Relaxed structures: Bi2AsSe

In Bi2AsSe, a fraction x of the Bi atoms was replaced by Sb. Every composition used one cell of 12 atoms with 6 of these sites, and the atoms and the lattice relaxed.

Bi2AsSe (C2/m), relaxed in PBEsol:
{"group": "C2/m", "cell": {"a": 7.154, "b": 4.016, "c": 7.78, "beta": 106.64}, "sites": [["As", "2a", 0, 0, 0], ["Bi", "4i", 0.2464, 0.5, 0.2398], ["Se", "2d", 0, 0.5, 0.5]]}

Bi2AsSe (C2/m), relaxed in r2SCAN:
{"group": "C2/m", "cell": {"a": 7.282, "b": 4.052, "c": 7.793, "beta": 106.55}, "sites": [["As", "2a", 0, 0, 0], ["Bi", "4i", 0.2459, 0.5, 0.2387], ["Se", "2d", 0, 0.5, 0.5]]}

Bi2AsSe (C2/m), relaxed in HSE06:
{"group": "C2/m", "cell": {"a": 7.197, "b": 4.024, "c": 7.818, "beta": 106.48}, "sites": [["As", "2a", 0, 0, 0], ["Bi", "4i", 0.2461, 0.5, 0.239], ["Se", "2d", 0, 0.5, 0.5]]}

Bi2AsSe (C2/m), relaxed in HSE12:
{"group": "C2/m", "cell": {"a": 7.189, "b": 4.011, "c": 7.813, "beta": 106.37}, "sites": [["As", "2a", 0, 0, 0], ["Bi", "4i", 0.2461, 0.5, 0.2388], ["Se", "2d", 0, 0.5, 0.5]]}

Bi5SbAs3Se3 (Cm), relaxed in r2SCAN:
{"group": "Cm", "cell": {"a": 7.337, "b": 12.072, "c": 7.744, "beta": 106.51}, "sites": [["As", "2a", 0.18, 0.5, 0.9904], ["As", "4b", 0.1585, 0.1635, 0.9956], ["Bi", "2a", 0.4088, 0, 0.2421], ["Bi", "4b", 0.4135, 0.3292, 0.2434], ["Bi", "4b", 0.4195, 0.1649, 0.7607], ["Sb", "2a", 0.4223, 0.5, 0.7789], ["Se", "2a", 0.1731, 0, 0.4828], ["Se", "4b", 0.1663, 0.3319, 0.5033]]}

Bi2Sb4As3Se3 (P-1), unstable to distortion according to a learned potential, relaxed in r2SCAN:
{"group": "P-1", "cell": {"a": 6.981, "b": 7.059, "c": 7.478, "alpha": 99.48, "beta": 97.99, "gamma": 116.63}, "sites": [["As", "1c", 0, 0.5, 0], ["As", "2i", 0.3598, 0.1832, 0.0003], ["Bi", "2i", 0.0733, 0.9145, 0.2422], ["Sb", "2i", 0.2494, 0.7627, 0.7679], ["Sb", "2i", 0.4138, 0.5873, 0.2374], ["Se", "1f", 0.5, 0, 0.5], ["Se", "2i", 0.1735, 0.3372, 0.5211]]}

Bi2Sb4As3Se3 (P-1), unstable to distortion according to a learned potential, relaxed in HSE06:
{"group": "P-1", "cell": {"a": 6.94, "b": 6.982, "c": 7.492, "alpha": 99.35, "beta": 97.99, "gamma": 116.15}, "sites": [["As", "1c", 0, 0.5, 0], ["As", "2i", 0.3677, 0.1879, 0.9996], ["Bi", "2i", 0.0704, 0.914, 0.2429], ["Sb", "2i", 0.2477, 0.7665, 0.7706], ["Sb", "2i", 0.4137, 0.5901, 0.2381], ["Se", "1f", 0.5, 0, 0.5], ["Se", "2i", 0.1753, 0.3363, 0.5308]]}

Bi2Sb4As3Se3 (P-1), unstable to distortion according to a learned potential, relaxed in HSE12:
{"group": "P-1", "cell": {"a": 6.946, "b": 6.967, "c": 7.528, "alpha": 99.38, "beta": 98.13, "gamma": 116.09}, "sites": [["As", "1c", 0, 0.5, 0], ["As", "2i", 0.3725, 0.1903, 0.9972], ["Bi", "2i", 0.0701, 0.9134, 0.2444], ["Sb", "2i", 0.2481, 0.7693, 0.7744], ["Sb", "2i", 0.4137, 0.5922, 0.2386], ["Se", "1f", 0.5, 0, 0.5], ["Se", "2i", 0.1751, 0.3329, 0.5368]]}

Sb2AsSe (C2/m), relaxed in PBEsol (doubtful: the cells may differ in a second way, such as a distortion that only some of them made, so their differences needn't come from the stated change):
{"group": "C2/m", "cell": {"a": 6.743, "b": 4.191, "c": 7.459, "beta": 110.73}, "sites": [["As", "2a", 0, 0, 0], ["Sb", "4i", 0.2463, 0.5, 0.239], ["Se", "2d", 0, 0.5, 0.5]]}

Sb2AsSe (C2/m), relaxed in r2SCAN (doubtful: the cells may differ in a second way, such as a distortion that only some of them made, so their differences needn't come from the stated change):
{"group": "C2/m", "cell": {"a": 6.86, "b": 4.218, "c": 7.489, "beta": 110.56}, "sites": [["As", "2a", 0, 0, 0], ["Sb", "4i", 0.246, 0.5, 0.238], ["Se", "2d", 0, 0.5, 0.5]]}

Sb2AsSe (C2/m), relaxed in HSE06 (doubtful: the cells may differ in a second way, such as a distortion that only some of them made, so their differences needn't come from the stated change):
{"group": "C2/m", "cell": {"a": 6.773, "b": 4.203, "c": 7.487, "beta": 110.7}, "sites": [["As", "2a", 0, 0, 0], ["Sb", "4i", 0.2459, 0.5, 0.2382], ["Se", "2d", 0, 0.5, 0.5]]}

Sb2AsSe (C2/m), relaxed in HSE12 (doubtful: the cells may differ in a second way, such as a distortion that only some of them made, so their differences needn't come from the stated change):
{"group": "C2/m", "cell": {"a": 6.757, "b": 4.197, "c": 7.481, "beta": 110.72}, "sites": [["As", "2a", 0, 0, 0], ["Sb", "4i", 0.2458, 0.5, 0.2381], ["Se", "2d", 0, 0.5, 0.5]]}
